Relaxed structures from a DFT study of interstitial Ag in C (Fd-3m)

They can include metastable forms and reference structures, such as a clean host or a free molecule. Learned potentials proposed many of the starting structures, and made any amorphous part.

A periodic cell (AgC128, charge +2, net moment 1 μB), relaxed in HSE06:
129
Lattice="7.1195 -7.1195 0 7.1195 0 7.1195 0 -7.1195 7.1195" pbc="T T T"
Ag 6.544 -6.578 0.514
C 4.776 -3.919 1.34
C 3.092 -2.227 1.324
C 1.495 -0.473 1.395
C 6.544 -5.169 1.972
C 7.558 -8.43 2.221
C 3.936 -4.888 2.237
C 2.194 -3.114 2.219
C 5.734 -6.587 2.428
C 8.57 -5.858 3.112
C 6.43 -4.074 3.052
C 3.069 -4.003 3.122
C 1.319 -2.222 3.113
C 4.853 -2.219 3.107
C 3.18 -0.489 3.144
C 6.671 -7.545 3.152
C 4.776 -5.787 3.206
C 7.551 -10.237 4.007
C 5.779 -8.459 4.013
C 9.339 -8.462 4.006
C 3.941 -6.7 4.031
C 7.58 -6.674 4.004
C 2.194 -4.907 4.012
C 3.968 -3.119 4.006
C 5.673 -4.902 4.053
C 8.434 -4.046 4.849
C 6.642 -2.32 4.805
C 4.85 -0.48 4.843
C 6.668 -9.347 4.896
C 4.879 -7.576 4.896
C 8.454 -7.568 4.897
C 3.092 -5.801 4.898
C 6.66 -5.785 4.884
C 10.24 -5.799 4.891
C 1.319 -4.012 4.903
C 4.851 -4.018 4.907
C 3.086 -2.236 4.89
C 7.557 -12.024 5.813
C 5.777 -10.23 5.783
C 9.338 -10.239 5.783
C 3.999 -8.469 5.776
C 7.561 -8.462 5.784
C 11.094 -8.473 5.772
C 2.239 -6.699 5.776
C 5.782 -6.688 5.775
C 9.337 -6.682 5.781
C 4.003 -4.907 5.777
C 7.551 -4.911 5.766
C 5.76 -3.154 5.761
C 6.49 -0.765 6.362
C 3.178 -3.981 6.637
C 4.851 -2.281 6.646
C 6.668 -11.091 6.697
C 4.879 -9.349 6.668
C 8.454 -9.349 6.677
C 3.13 -7.58 6.664
C 6.671 -7.577 6.668
C 10.215 -7.575 6.67
C 4.907 -5.796 6.663
C 8.441 -5.796 6.664
C 11.942 -5.764 6.676
C 1.496 -5.733 6.655
C 6.67 -4.021 6.658
C 10.2 -4.009 6.657
C 8.447 -2.252 6.654
C 9.506 -11.937 7.508
C 3.94 -10.213 7.544
C 12.857 -8.568 7.514
C 2.239 -8.47 7.546
C 7.558 -3.131 7.548
C 5.722 -11.813 7.648
C 7.578 -10.243 7.571
C 11.134 -10.244 7.556
C 5.782 -8.471 7.557
C 9.337 -8.463 7.563
C 4.039 -6.691 7.554
C 7.556 -6.688 7.557
C 11.073 -6.672 7.572
C 5.792 -4.906 7.555
C 9.316 -4.901 7.555
C 8.283 -13.435 7.938
C 8.567 -11.136 8.389
C 10.24 -9.352 8.446
C 4.908 -7.582 8.449
C 8.44 -7.581 8.448
C 6.675 -5.797 8.448
C 4.92 -4.006 8.448
C 8.438 -4.012 8.447
C 6.68 -2.238 8.434
C 6.66 -9.362 8.459
C 11.951 -7.566 8.475
C 3.222 -5.785 8.461
C 10.192 -5.786 8.458
C 7.973 -12.39 8.98
C 11.174 -12.014 9.35
C 9.367 -10.254 9.331
C 5.675 -10.194 9.343
C 12.913 -10.235 9.342
C 4.004 -8.469 9.338
C 7.551 -8.48 9.333
C 5.792 -6.69 9.338
C 9.316 -6.69 9.343
C 7.554 -4.905 9.34
C 9.508 -13.859 9.428
C 11.108 -8.466 9.356
C 10.258 -11.136 10.228
C 8.434 -9.396 10.199
C 12.02 -9.348 10.233
C 6.671 -7.587 10.222
C 10.201 -7.587 10.234
C 4.92 -5.796 10.238
C 8.438 -5.798 10.231
C 6.676 -4.01 10.233
C 7.529 -10.344 11.021
C 11.134 -13.809 11.119
C 9.367 -12.033 11.11
C 12.913 -12.021 11.127
C 11.129 -10.243 11.12
C 5.76 -8.484 11.09
C 9.322 -8.493 11.108
C 7.559 -6.696 11.113
C 12.019 -11.13 12.014
C 10.226 -9.362 12.002
C 8.447 -7.591 11.991
C 6.679 -5.811 12.003
C 12.856 -13.853 12.789
C 7.577 -8.545 12.82
C 11.104 -12.007 12.894
C 9.322 -10.256 12.872

A periodic cell (AgC128, net moment 1 μB), relaxed in HSE06:
129
Lattice="7.1195 -7.1195 0 7.1195 0 7.1195 0 -7.1195 7.1195" pbc="T T T"
Ag 6.359 -6.298 0.371
C 3.094 -2.232 1.321
C 4.798 -3.9 1.378
C 1.47 -0.461 1.392
C 6.613 -5.031 2.011
C 7.562 -8.43 2.206
C 3.954 -4.897 2.231
C 2.197 -3.12 2.217
C 5.741 -6.598 2.393
C 6.672 -7.543 3.127
C 8.575 -5.864 3.095
C 3.074 -4.014 3.118
C 6.45 -4.025 3.11
C 1.315 -2.226 3.107
C 4.848 -2.206 3.122
C 3.166 -0.489 3.129
C 4.799 -5.792 3.192
C 7.553 -10.242 4.005
C 5.781 -8.461 4.006
C 9.335 -8.47 3.999
C 3.951 -6.699 4.028
C 7.578 -6.674 3.987
C 2.198 -4.912 4.011
C 3.966 -3.126 4.008
C 5.682 -4.897 4.062
C 6.659 -2.3 4.83
C 4.836 -0.516 4.802
C 6.668 -9.353 4.896
C 4.883 -7.58 4.894
C 8.446 -7.573 4.885
C 3.095 -5.805 4.901
C 6.663 -5.786 4.88
C 10.22 -5.804 4.867
C 1.317 -4.019 4.902
C 4.854 -4.018 4.916
C 8.439 -4.045 4.853
C 3.08 -2.25 4.887
C 7.567 -12.029 5.819
C 5.785 -10.239 5.801
C 9.339 -10.248 5.781
C 4.002 -8.472 5.78
C 7.562 -8.465 5.78
C 11.086 -8.495 5.762
C 2.237 -6.696 5.786
C 5.785 -6.69 5.773
C 9.325 -6.693 5.771
C 4.005 -4.907 5.779
C 7.554 -4.912 5.767
C 5.765 -3.147 5.771
C 6.511 -0.705 6.446
C 11.828 -5.948 6.516
C 3.18 -3.987 6.644
C 6.71 -11.049 6.728
C 4.885 -9.355 6.674
C 8.467 -9.344 6.677
C 3.128 -7.583 6.668
C 6.673 -7.58 6.667
C 10.187 -7.61 6.662
C 4.909 -5.799 6.663
C 8.441 -5.801 6.661
C 1.495 -5.736 6.681
C 6.673 -4.021 6.66
C 10.215 -4.025 6.659
C 4.859 -2.275 6.662
C 8.448 -2.248 6.655
C 9.508 -11.956 7.495
C 12.854 -8.543 7.522
C 11.042 -6.724 7.534
C 3.959 -10.226 7.551
C 7.62 -10.214 7.573
C 11.136 -10.247 7.552
C 2.232 -8.467 7.552
C 5.788 -8.472 7.563
C 9.333 -8.475 7.559
C 4.04 -6.695 7.554
C 7.558 -6.691 7.557
C 5.793 -4.908 7.555
C 9.324 -4.908 7.553
C 7.559 -3.127 7.55
C 8.12 -13.474 7.918
C 5.926 -11.632 7.871
C 8.596 -11.144 8.385
C 10.243 -9.358 8.448
C 4.908 -7.585 8.449
C 8.446 -7.583 8.449
C 6.677 -5.8 8.448
C 10.207 -5.798 8.441
C 4.918 -4.01 8.448
C 8.441 -4.016 8.444
C 6.675 -2.228 8.433
C 6.672 -9.349 8.474
C 11.961 -7.585 8.46
C 3.21 -5.796 8.452
C 7.987 -12.395 8.978
C 11.17 -12.025 9.343
C 9.375 -10.259 9.334
C 12.914 -10.237 9.339
C 4 -8.47 9.339
C 7.558 -8.472 9.341
C 5.793 -6.693 9.338
C 9.326 -6.691 9.34
C 7.557 -4.908 9.34
C 9.492 -13.877 9.406
C 5.672 -10.159 9.394
C 11.11 -8.471 9.353
C 10.262 -11.142 10.229
C 8.44 -9.394 10.207
C 12.02 -9.354 10.234
C 6.672 -7.588 10.228
C 10.207 -7.59 10.236
C 4.913 -5.804 10.232
C 8.442 -5.803 10.232
C 6.675 -4.014 10.232
C 7.53 -10.324 11.048
C 11.119 -13.826 11.1
C 9.358 -12.041 11.098
C 12.911 -12.03 11.124
C 11.136 -10.252 11.127
C 5.758 -8.492 11.089
C 9.324 -8.491 11.117
C 7.557 -6.697 11.119
C 12.024 -11.147 12.024
C 10.231 -9.367 12.006
C 8.443 -7.592 12.009
C 6.658 -5.825 11.999
C 12.795 -13.926 12.732
C 7.558 -8.532 12.844
C 11.096 -12.038 12.878
C 9.33 -10.26 12.88

A periodic cell (AgC128, charge +2, net moment 1 μB), relaxed in DD-RSH-CAM:
129
Lattice="7.1195 -7.1195 0 7.1195 0 7.1195 0 -7.1195 7.1195" pbc="T T T"
Ag 6.553 -6.582 0.513
C 4.777 -3.919 1.339
C 3.092 -2.227 1.324
C 1.495 -0.472 1.395
C 6.544 -5.17 1.97
C 7.557 -8.43 2.221
C 3.936 -4.889 2.237
C 2.194 -3.114 2.219
C 5.734 -6.586 2.428
C 8.57 -5.858 3.112
C 6.429 -4.076 3.051
C 3.069 -4.004 3.122
C 1.319 -2.221 3.113
C 4.853 -2.219 3.106
C 3.18 -0.489 3.144
C 6.67 -7.544 3.152
C 4.777 -5.787 3.206
C 7.55 -10.237 4.007
C 5.778 -8.459 4.013
C 9.338 -8.462 4.006
C 3.941 -6.699 4.031
C 7.579 -6.674 4.004
C 2.194 -4.907 4.012
C 3.968 -3.119 4.006
C 5.673 -4.902 4.053
C 8.434 -4.046 4.849
C 6.641 -2.32 4.804
C 4.85 -0.479 4.843
C 6.668 -9.347 4.897
C 4.879 -7.576 4.896
C 8.454 -7.568 4.897
C 3.092 -5.801 4.898
C 6.66 -5.785 4.885
C 10.24 -5.799 4.891
C 1.319 -4.012 4.904
C 4.852 -4.019 4.907
C 3.086 -2.236 4.89
C 7.556 -12.024 5.813
C 5.777 -10.23 5.783
C 9.338 -10.239 5.783
C 3.999 -8.469 5.776
C 7.56 -8.462 5.784
C 11.094 -8.473 5.772
C 2.239 -6.698 5.776
C 5.781 -6.688 5.775
C 9.336 -6.682 5.781
C 4.003 -4.906 5.777
C 7.551 -4.911 5.766
C 5.76 -3.155 5.761
C 6.488 -0.767 6.36
C 3.179 -3.982 6.638
C 4.851 -2.281 6.646
C 6.668 -11.091 6.698
C 4.879 -9.349 6.668
C 8.454 -9.349 6.677
C 3.13 -7.58 6.664
C 6.671 -7.577 6.669
C 10.216 -7.574 6.67
C 4.907 -5.796 6.663
C 8.441 -5.796 6.664
C 11.943 -5.765 6.677
C 1.496 -5.733 6.656
C 6.67 -4.021 6.658
C 10.2 -4.009 6.658
C 8.447 -2.252 6.654
C 9.505 -11.934 7.507
C 3.94 -10.213 7.545
C 12.857 -8.568 7.513
C 2.239 -8.469 7.547
C 7.558 -3.13 7.548
C 5.723 -11.814 7.649
C 7.577 -10.243 7.571
C 11.134 -10.244 7.555
C 5.781 -8.47 7.557
C 9.337 -8.463 7.563
C 4.039 -6.691 7.555
C 7.555 -6.688 7.557
C 11.073 -6.672 7.572
C 5.792 -4.906 7.555
C 9.315 -4.901 7.555
C 8.29 -13.432 7.94
C 8.567 -11.136 8.388
C 10.24 -9.352 8.446
C 4.908 -7.582 8.449
C 8.44 -7.581 8.448
C 6.675 -5.797 8.448
C 4.92 -4.006 8.448
C 8.438 -4.012 8.447
C 6.679 -2.237 8.433
C 6.66 -9.362 8.459
C 11.951 -7.565 8.474
C 3.222 -5.784 8.461
C 10.192 -5.786 8.458
C 7.972 -12.39 8.98
C 11.174 -12.014 9.35
C 9.366 -10.254 9.331
C 5.674 -10.194 9.343
C 12.913 -10.235 9.342
C 4.004 -8.469 9.338
C 7.551 -8.48 9.333
C 5.792 -6.69 9.338
C 9.316 -6.69 9.342
C 7.554 -4.905 9.34
C 9.507 -13.859 9.43
C 11.108 -8.466 9.355
C 10.258 -11.136 10.228
C 8.434 -9.396 10.199
C 12.02 -9.347 10.233
C 6.671 -7.587 10.222
C 10.201 -7.586 10.234
C 4.92 -5.796 10.238
C 8.438 -5.798 10.231
C 6.676 -4.01 10.233
C 7.53 -10.344 11.021
C 11.134 -13.81 11.118
C 9.367 -12.034 11.111
C 12.912 -12.021 11.127
C 11.129 -10.243 11.12
C 5.76 -8.483 11.089
C 9.323 -8.492 11.108
C 7.559 -6.696 11.113
C 12.019 -11.131 12.014
C 10.226 -9.362 12.002
C 8.447 -7.591 11.991
C 6.679 -5.812 12.004
C 12.855 -13.854 12.79
C 7.577 -8.544 12.82
C 11.105 -12.008 12.895
C 9.322 -10.256 12.872

A periodic cell (AgC128, net moment 1 μB), relaxed in DD-RSH-CAM:
129
Lattice="7.1195 -7.1195 0 7.1195 0 7.1195 0 -7.1195 7.1195" pbc="T T T"
Ag 6.365 -6.297 0.363
C 3.094 -2.232 1.321
C 4.799 -3.901 1.378
C 1.47 -0.46 1.392
C 6.614 -5.03 2.009
C 7.561 -8.429 2.206
C 3.954 -4.897 2.231
C 2.197 -3.12 2.217
C 5.741 -6.597 2.393
C 6.671 -7.543 3.127
C 8.574 -5.864 3.094
C 3.074 -4.015 3.118
C 6.449 -4.026 3.109
C 1.315 -2.226 3.107
C 4.849 -2.206 3.122
C 3.166 -0.488 3.129
C 4.8 -5.793 3.193
C 7.553 -10.242 4.005
C 5.781 -8.461 4.006
C 9.335 -8.47 3.999
C 3.95 -6.698 4.028
C 7.577 -6.675 3.987
C 2.198 -4.912 4.011
C 3.966 -3.126 4.008
C 5.681 -4.896 4.062
C 6.658 -2.301 4.83
C 4.837 -0.515 4.802
C 6.668 -9.353 4.897
C 4.883 -7.58 4.894
C 8.446 -7.573 4.885
C 3.095 -5.806 4.901
C 6.663 -5.786 4.881
C 10.22 -5.805 4.867
C 1.317 -4.019 4.902
C 4.855 -4.019 4.916
C 8.439 -4.046 4.853
C 3.081 -2.249 4.888
C 7.567 -12.029 5.82
C 5.784 -10.24 5.802
C 9.339 -10.248 5.781
C 4.002 -8.472 5.781
C 7.562 -8.465 5.78
C 11.086 -8.494 5.763
C 2.236 -6.695 5.786
C 5.785 -6.69 5.773
C 9.325 -6.693 5.771
C 4.005 -4.906 5.779
C 7.554 -4.913 5.767
C 5.765 -3.147 5.772
C 6.511 -0.707 6.445
C 11.828 -5.947 6.517
C 3.181 -3.987 6.644
C 6.709 -11.05 6.729
C 4.885 -9.355 6.674
C 8.467 -9.344 6.678
C 3.128 -7.583 6.668
C 6.673 -7.58 6.668
C 10.188 -7.609 6.663
C 4.909 -5.799 6.663
C 8.442 -5.801 6.661
C 1.495 -5.736 6.682
C 6.673 -4.021 6.66
C 10.216 -4.026 6.659
C 4.86 -2.275 6.663
C 8.448 -2.248 6.655
C 9.507 -11.955 7.495
C 12.854 -8.543 7.521
C 11.042 -6.723 7.534
C 3.959 -10.227 7.552
C 7.62 -10.215 7.572
C 11.136 -10.247 7.551
C 2.232 -8.467 7.553
C 5.787 -8.472 7.563
C 9.333 -8.475 7.558
C 4.039 -6.695 7.555
C 7.558 -6.691 7.557
C 5.794 -4.908 7.555
C 9.323 -4.909 7.553
C 7.558 -3.128 7.551
C 8.123 -13.473 7.918
C 5.925 -11.633 7.871
C 8.596 -11.145 8.385
C 10.243 -9.358 8.447
C 4.908 -7.585 8.449
C 8.446 -7.583 8.449
C 6.677 -5.8 8.448
C 10.207 -5.798 8.441
C 4.918 -4.011 8.448
C 8.441 -4.016 8.445
C 6.675 -2.228 8.432
C 6.672 -9.349 8.475
C 11.962 -7.584 8.459
C 3.21 -5.796 8.452
C 7.986 -12.396 8.977
C 11.169 -12.025 9.343
C 9.375 -10.259 9.333
C 12.914 -10.237 9.339
C 4 -8.47 9.34
C 7.558 -8.472 9.341
C 5.793 -6.693 9.338
C 9.326 -6.691 9.34
C 7.557 -4.908 9.34
C 9.491 -13.877 9.408
C 5.671 -10.16 9.395
C 11.111 -8.47 9.352
C 10.262 -11.142 10.229
C 8.44 -9.394 10.207
C 12.02 -9.354 10.233
C 6.672 -7.588 10.228
C 10.207 -7.589 10.236
C 4.913 -5.804 10.232
C 8.442 -5.803 10.232
C 6.675 -4.014 10.233
C 7.53 -10.325 11.048
C 11.12 -13.827 11.1
C 9.357 -12.041 11.098
C 12.911 -12.03 11.125
C 11.136 -10.252 11.126
C 5.758 -8.491 11.089
C 9.325 -8.49 11.116
C 7.557 -6.698 11.119
C 12.024 -11.148 12.024
C 10.231 -9.367 12.006
C 8.443 -7.592 12.009
C 6.658 -5.826 11.999
C 12.795 -13.927 12.732
C 7.558 -8.533 12.844
C 11.096 -12.039 12.878
C 9.33 -10.26 12.88

A periodic cell (AgC128, charge +2, atomic moments summing to 0.8 μB), relaxed in HSE06:
129
Lattice="7.1195 -7.1195 0 7.1195 0 7.1195 0 -7.1195 7.1195" pbc="T T T"
Ag 6.541 -6.577 0.514
C 4.775 -3.919 1.34
C 3.092 -2.227 1.325
C 1.495 -0.474 1.396
C 6.544 -5.169 1.973
C 7.559 -8.43 2.221
C 3.936 -4.888 2.237
C 2.194 -3.114 2.219
C 5.734 -6.587 2.429
C 8.57 -5.859 3.113
C 6.431 -4.074 3.053
C 3.068 -4.003 3.122
C 1.319 -2.222 3.114
C 4.852 -2.219 3.107
C 3.18 -0.49 3.145
C 6.672 -7.546 3.152
C 4.776 -5.786 3.206
C 7.551 -10.237 4.007
C 5.779 -8.459 4.013
C 9.339 -8.462 4.006
C 3.94 -6.701 4.032
C 7.58 -6.674 4.005
C 2.194 -4.907 4.012
C 3.968 -3.119 4.006
C 5.673 -4.902 4.054
C 8.434 -4.046 4.849
C 6.642 -2.32 4.804
C 4.849 -0.481 4.843
C 6.668 -9.347 4.897
C 4.879 -7.576 4.896
C 8.454 -7.569 4.897
C 3.092 -5.801 4.898
C 6.66 -5.785 4.884
C 10.239 -5.799 4.891
C 1.319 -4.012 4.903
C 4.851 -4.018 4.907
C 3.086 -2.236 4.89
C 7.557 -12.023 5.813
C 5.777 -10.23 5.783
C 9.338 -10.239 5.783
C 3.999 -8.469 5.776
C 7.561 -8.462 5.784
C 11.094 -8.473 5.772
C 2.239 -6.699 5.776
C 5.782 -6.688 5.775
C 9.337 -6.681 5.781
C 4.003 -4.907 5.777
C 7.551 -4.911 5.766
C 5.761 -3.154 5.761
C 6.49 -0.766 6.361
C 3.179 -3.981 6.637
C 4.851 -2.281 6.645
C 6.668 -11.091 6.696
C 4.879 -9.348 6.668
C 8.454 -9.349 6.677
C 3.13 -7.58 6.664
C 6.671 -7.577 6.668
C 10.215 -7.575 6.669
C 4.907 -5.796 6.663
C 8.441 -5.796 6.664
C 11.941 -5.763 6.675
C 1.496 -5.732 6.655
C 6.67 -4.021 6.658
C 10.199 -4.009 6.657
C 8.447 -2.252 6.654
C 9.507 -11.936 7.508
C 3.94 -10.212 7.544
C 12.858 -8.569 7.514
C 2.239 -8.47 7.546
C 7.559 -3.131 7.548
C 5.721 -11.812 7.647
C 7.578 -10.243 7.571
C 11.134 -10.244 7.556
C 5.782 -8.47 7.557
C 9.337 -8.463 7.563
C 4.039 -6.691 7.554
C 7.556 -6.688 7.557
C 11.072 -6.672 7.572
C 5.792 -4.906 7.555
C 9.316 -4.901 7.555
C 8.284 -13.435 7.938
C 8.567 -11.136 8.389
C 10.24 -9.353 8.446
C 4.908 -7.582 8.449
C 8.44 -7.581 8.448
C 6.675 -5.797 8.448
C 4.92 -4.006 8.448
C 8.438 -4.012 8.447
C 6.681 -2.238 8.434
C 6.66 -9.362 8.459
C 11.95 -7.567 8.475
C 3.222 -5.785 8.461
C 10.191 -5.786 8.459
C 7.973 -12.39 8.981
C 11.175 -12.014 9.35
C 9.367 -10.254 9.331
C 5.675 -10.193 9.343
C 12.913 -10.235 9.342
C 4.004 -8.469 9.338
C 7.551 -8.48 9.333
C 5.792 -6.69 9.338
C 9.316 -6.69 9.343
C 7.554 -4.905 9.34
C 9.508 -13.859 9.429
C 11.107 -8.467 9.356
C 10.258 -11.136 10.228
C 8.434 -9.396 10.199
C 12.02 -9.348 10.233
C 6.67 -7.587 10.222
C 10.2 -7.587 10.235
C 4.92 -5.796 10.238
C 8.438 -5.798 10.231
C 6.676 -4.01 10.233
C 7.529 -10.345 11.02
C 11.134 -13.809 11.119
C 9.367 -12.033 11.111
C 12.913 -12.021 11.127
C 11.13 -10.243 11.12
C 5.76 -8.484 11.089
C 9.322 -8.493 11.108
C 7.559 -6.696 11.113
C 12.019 -11.13 12.014
C 10.226 -9.362 12.002
C 8.447 -7.591 11.991
C 6.679 -5.811 12.003
C 12.856 -13.853 12.788
C 7.578 -8.545 12.819
C 11.104 -12.007 12.893
C 9.321 -10.256 12.872

A periodic cell (AgC128, charge +1), relaxed in HSE06:
129
Lattice="7.1195 -7.1195 0 7.1195 0 7.1195 0 -7.1195 7.1195" pbc="T T T"
Ag 6.472 -6.56 0.555
C 4.777 -3.916 1.34
C 3.093 -2.225 1.323
C 1.507 -0.463 1.401
C 6.559 -5.146 1.99
C 7.568 -8.428 2.213
C 3.939 -4.889 2.236
C 2.196 -3.113 2.218
C 5.734 -6.591 2.446
C 8.574 -5.865 3.101
C 6.433 -4.066 3.059
C 3.07 -4.003 3.122
C 1.32 -2.221 3.112
C 4.854 -2.215 3.11
C 3.183 -0.484 3.146
C 6.675 -7.549 3.152
C 4.778 -5.785 3.21
C 7.555 -10.237 4.007
C 5.78 -8.461 4.012
C 9.342 -8.462 4.006
C 3.941 -6.7 4.033
C 7.583 -6.675 4.001
C 2.196 -4.907 4.012
C 3.969 -3.118 4.007
C 5.674 -4.897 4.058
C 8.435 -4.047 4.846
C 6.654 -2.314 4.811
C 4.853 -0.473 4.844
C 6.669 -9.348 4.895
C 4.88 -7.577 4.895
C 8.455 -7.569 4.895
C 3.093 -5.802 4.9
C 6.662 -5.785 4.882
C 10.237 -5.799 4.886
C 1.32 -4.013 4.904
C 4.854 -4.015 4.911
C 3.088 -2.234 4.891
C 7.567 -12.032 5.816
C 5.78 -10.232 5.782
C 9.341 -10.239 5.782
C 3.999 -8.469 5.775
C 7.562 -8.462 5.783
C 11.096 -8.472 5.772
C 2.24 -6.696 5.778
C 5.783 -6.688 5.774
C 9.336 -6.682 5.779
C 4.005 -4.904 5.778
C 7.552 -4.91 5.765
C 5.763 -3.151 5.763
C 6.522 -0.723 6.402
C 3.182 -3.979 6.642
C 6.673 -11.092 6.693
C 8.455 -9.351 6.676
C 4.88 -9.349 6.667
C 3.131 -7.58 6.665
C 6.672 -7.577 6.667
C 10.213 -7.577 6.668
C 4.909 -5.796 6.663
C 8.441 -5.796 6.663
C 11.932 -5.767 6.658
C 1.508 -5.725 6.664
C 6.672 -4.02 6.658
C 10.198 -4.008 6.655
C 4.853 -2.281 6.653
C 8.446 -2.246 6.652
C 9.51 -11.942 7.493
C 3.94 -10.212 7.544
C 12.85 -8.575 7.502
C 2.24 -8.467 7.549
C 7.559 -3.127 7.548
C 5.725 -11.799 7.644
C 7.581 -10.245 7.57
C 11.135 -10.245 7.551
C 5.783 -8.472 7.557
C 9.336 -8.465 7.562
C 4.041 -6.691 7.554
C 7.557 -6.688 7.556
C 11.066 -6.674 7.57
C 5.793 -4.906 7.555
C 9.316 -4.9 7.554
C 8.208 -13.461 7.905
C 8.572 -11.146 8.381
C 10.237 -9.358 8.445
C 4.909 -7.583 8.449
C 8.441 -7.582 8.448
C 6.676 -5.797 8.448
C 4.919 -4.007 8.448
C 8.438 -4.011 8.446
C 6.679 -2.233 8.432
C 6.662 -9.363 8.46
C 11.935 -7.585 8.474
C 3.218 -5.789 8.456
C 10.191 -5.787 8.458
C 7.975 -12.402 8.965
C 11.174 -12.018 9.345
C 9.364 -10.26 9.327
C 5.675 -10.189 9.347
C 12.915 -10.235 9.34
C 4.005 -8.468 9.34
C 7.552 -8.48 9.334
C 5.793 -6.69 9.338
C 9.316 -6.69 9.344
C 7.555 -4.904 9.34
C 9.51 -13.871 9.422
C 11.1 -8.473 9.357
C 10.258 -11.139 10.225
C 8.434 -9.399 10.198
C 12.02 -9.35 10.232
C 6.672 -7.587 10.224
C 10.199 -7.589 10.236
C 4.919 -5.797 10.237
C 8.438 -5.798 10.233
C 6.677 -4.01 10.235
C 7.526 -10.344 11.021
C 11.135 -13.813 11.119
C 9.365 -12.037 11.104
C 12.914 -12.023 11.128
C 11.13 -10.245 11.118
C 5.763 -8.482 11.093
C 9.32 -8.492 11.109
C 7.559 -6.697 11.116
C 12.019 -11.131 12.012
C 10.226 -9.363 12
C 8.446 -7.593 11.998
C 6.678 -5.813 12.01
C 12.851 -13.862 12.786
C 7.57 -8.546 12.818
C 11.098 -12.006 12.889
C 9.32 -10.254 12.872

A periodic cell (AgC128, atomic moments summing to 0.7 μB), relaxed in HSE06:
129
Lattice="7.1195 -7.1195 0 7.1195 0 7.1195 0 -7.1195 7.1195" pbc="T T T"
Ag 6.359 -6.299 0.371
C 3.093 -2.232 1.321
C 4.797 -3.9 1.378
C 1.47 -0.461 1.392
C 6.613 -5.031 2.011
C 7.562 -8.43 2.206
C 3.954 -4.897 2.231
C 2.197 -3.12 2.217
C 5.741 -6.598 2.393
C 6.672 -7.543 3.127
C 8.575 -5.865 3.096
C 3.074 -4.014 3.118
C 6.451 -4.025 3.11
C 1.315 -2.226 3.107
C 4.848 -2.206 3.122
C 3.166 -0.489 3.129
C 4.799 -5.792 3.192
C 7.553 -10.242 4.005
C 5.781 -8.461 4.006
C 9.335 -8.47 3.999
C 3.95 -6.699 4.028
C 7.578 -6.674 3.988
C 2.198 -4.912 4.011
C 3.966 -3.126 4.008
C 5.682 -4.897 4.062
C 6.659 -2.301 4.83
C 4.835 -0.517 4.802
C 6.668 -9.353 4.896
C 4.883 -7.58 4.894
C 8.446 -7.573 4.885
C 3.095 -5.805 4.901
C 6.664 -5.787 4.88
C 10.22 -5.804 4.867
C 1.317 -4.019 4.902
C 4.854 -4.018 4.916
C 8.439 -4.045 4.853
C 3.08 -2.25 4.887
C 7.567 -12.029 5.819
C 5.785 -10.239 5.801
C 9.339 -10.248 5.781
C 4.002 -8.472 5.78
C 7.562 -8.465 5.78
C 11.086 -8.495 5.762
C 2.236 -6.696 5.786
C 5.785 -6.69 5.773
C 9.325 -6.692 5.771
C 4.005 -4.907 5.779
C 7.554 -4.912 5.767
C 5.765 -3.147 5.771
C 6.511 -0.706 6.445
C 11.828 -5.948 6.516
C 3.181 -3.986 6.643
C 6.71 -11.049 6.727
C 4.885 -9.354 6.674
C 8.467 -9.344 6.677
C 3.128 -7.583 6.668
C 6.673 -7.58 6.667
C 10.187 -7.61 6.662
C 4.909 -5.799 6.663
C 8.442 -5.801 6.661
C 1.495 -5.736 6.681
C 6.673 -4.021 6.66
C 10.215 -4.025 6.659
C 4.859 -2.275 6.662
C 8.449 -2.248 6.655
C 9.508 -11.956 7.496
C 12.854 -8.543 7.522
C 11.041 -6.724 7.534
C 3.958 -10.226 7.551
C 7.62 -10.214 7.573
C 11.136 -10.247 7.552
C 2.232 -8.467 7.552
C 5.787 -8.472 7.563
C 9.333 -8.475 7.559
C 4.04 -6.695 7.554
C 7.558 -6.691 7.557
C 5.794 -4.908 7.555
C 9.324 -4.908 7.553
C 7.559 -3.127 7.55
C 8.12 -13.474 7.918
C 5.926 -11.632 7.87
C 8.596 -11.144 8.386
C 10.243 -9.358 8.448
C 4.908 -7.585 8.449
C 8.446 -7.583 8.449
C 6.677 -5.8 8.448
C 10.207 -5.798 8.441
C 4.918 -4.01 8.448
C 8.441 -4.016 8.444
C 6.676 -2.228 8.433
C 6.672 -9.349 8.474
C 11.96 -7.585 8.46
C 3.21 -5.796 8.452
C 7.988 -12.395 8.978
C 11.17 -12.024 9.343
C 9.375 -10.259 9.334
C 12.914 -10.237 9.339
C 3.999 -8.47 9.339
C 7.558 -8.472 9.341
C 5.793 -6.693 9.338
C 9.326 -6.691 9.34
C 7.557 -4.908 9.34
C 9.492 -13.877 9.407
C 5.672 -10.159 9.394
C 11.11 -8.471 9.353
C 10.262 -11.142 10.229
C 8.44 -9.394 10.207
C 12.02 -9.354 10.234
C 6.672 -7.588 10.228
C 10.207 -7.59 10.236
C 4.913 -5.804 10.232
C 8.442 -5.803 10.232
C 6.675 -4.014 10.232
C 7.53 -10.325 11.047
C 11.119 -13.826 11.1
C 9.358 -12.04 11.098
C 12.911 -12.03 11.124
C 11.136 -10.252 11.127
C 5.758 -8.492 11.089
C 9.324 -8.491 11.117
C 7.557 -6.697 11.119
C 12.024 -11.147 12.024
C 10.231 -9.367 12.006
C 8.443 -7.592 12.009
C 6.658 -5.825 11.999
C 12.796 -13.926 12.731
C 7.559 -8.533 12.844
C 11.096 -12.037 12.878
C 9.33 -10.26 12.88
